Relaxed structures: Mn2B

Films of Mn2B with (101) faces were cut to different thicknesses. Each has the bulk's composition, and bare surfaces. The in-plane lattice was held at the bulk's, and all atoms relaxed.

The (101) surface of Mn2B (I4/mcm), 4.7 Å film, spin-polarized, relaxed in PBEsol (Quantum ESPRESSO) (doubtful):
9
Lattice="4.0849 -0.0003 0 -1.0096 3.9582 0 0 0 16.7326" pbc="T T F"
Mn 0.526 1.697 6.477
B 2.578 1.217 6.869
Mn 2.611 3.293 7.065
Mn 0.497 3.818 8.011
B 1.571 1.973 8.366
Mn 3.625 1.387 8.721
Mn 2.593 3.307 9.667
B 0.59 2.762 9.864
Mn 1.563 0.891 10.256

The (101) surface of Mn2B (I4/mcm), 6.3 Å film, relaxed in PBEsol (Quantum ESPRESSO) (doubtful):
12
Lattice="4.0849 -0.0003 0 -1.0096 3.9582 0 0 0 18.3103" pbc="T T F"
Mn 0.493 1.559 6.645
B 2.531 1.208 6.792
Mn 2.624 3.321 7.101
Mn 0.526 3.777 8.044
B 1.602 1.934 8.343
Mn 3.622 1.4 8.641
Mn 2.577 3.304 9.67
B 0.512 2.771 9.968
Mn 1.587 0.928 10.266
Mn 3.575 1.383 11.209
B -0.417 3.497 11.518
Mn 1.621 3.146 11.665

The (101) surface of Mn2B (I4/mcm), 7.9 Å film, spin-polarized, relaxed in PBEsol (Quantum ESPRESSO) (doubtful):
15
Lattice="4.0849 -0.0003 0 -1.0096 3.9582 0 0 0 19.8879" pbc="T T F"
Mn 0.541 1.684 6.461
B 2.586 1.191 6.845
Mn 2.628 3.28 7.096
Mn 0.509 3.795 8.036
B 1.595 1.948 8.338
Mn 3.637 1.388 8.659
Mn 2.589 3.316 9.668
B 0.561 2.756 9.944
Mn 1.612 0.902 10.22
Mn 3.57 1.44 11.229
B -0.478 3.558 11.55
Mn 1.581 2.963 11.852
Mn 1.568 0.931 12.792
B 3.639 0.373 13.043
Mn -0.473 2.471 13.427
